WMo4Re12Mn12 (I-43m)

The starting structure is that of Mo5Re24 (I-43m), with the Re on one of its sites replaced by Mn, and the Mo on one of its sites replaced by W.

Method
VASP relaxed the atoms and the lattice in PBE, with PBE PAW potentials (Mn_pv, Mo_pv, W_sv, Re), a 520 eV cutoff, Gaussian smearing of 0.1 eV and 4×4×4 k-points along the computed cell's own vectors. The spins are collinear and spin–orbit coupling is left out, so no moment has an orbital part. An atom's moment is the part within a sphere round it, so the atoms' moments needn't add up to the cell's. In a test, a search of spin orders like the one below ended with antiparallel spins for three in four known antiferromagnets, and with parallel ones for seven in eight ferromagnets.

Computing times, on virtual CPUs of a shared Intel Xeon server
Method | k-points | Work | Runs | Total CPU time
PBE (VASP) | 4×4×4 | 1 cell of 29 atoms, relaxed | 4 | 15 h
A total includes any relaxation, mostly from another method's geometry, and further runs for band edges, spin states, other properties or references, whose cells and meshes can differ.

The PBE formation energy is against the pure elements, each relaxed by the same method, and has no fitted corrections. In a test on known compounds, such values lay typically 0.05 eV per atom from measured enthalpies, and over 0.18 in one case of ten. It doesn't show whether the crystal is stable against other compounds.

Structure
The crystal is cubic, I-43m (No. 217), with a = 9.191 Å. These and the sites are of the conventional cell, and the computed one has 29 atoms.

Element | Site | Position | Spin moment in PBE (μB)
Mn | 24g | 0.0865, 0.0865, 0.2740 | 0.00
Mo | 8c | 0.3171, 0.3171, 0.3171 | 0.00
W | 2a | 0, 0, 0 | 0.00
Re | 24g | 0.0351, 0.3548, 0.3548 | 0.00

Results
Net spin moment of the 29-atom cell: PBE gives 0.00 μB
Formation energy: PBE gives −0.072 eV/atom
Volume: PBE gives 13.39 Å³ per atom

In PBE the state given has no atom with a moment of 0.1 μB or more, and no gap or one of under 0.1 eV. Its spins started with sizes of 4 μB on Mn. The crystal was first relaxed from a start with parallel spins, and two other patterns of signs were then tried at that geometry. The first state is the one given. The nearest other had antiparallel spins that cancel, and lay within 1 meV per atom of Mn of it, above or below. So small a difference leaves the true order open. The relaxation kept the symmetry of the atoms and their starting spins. Any distortions of under 0.02 Å were then averaged out.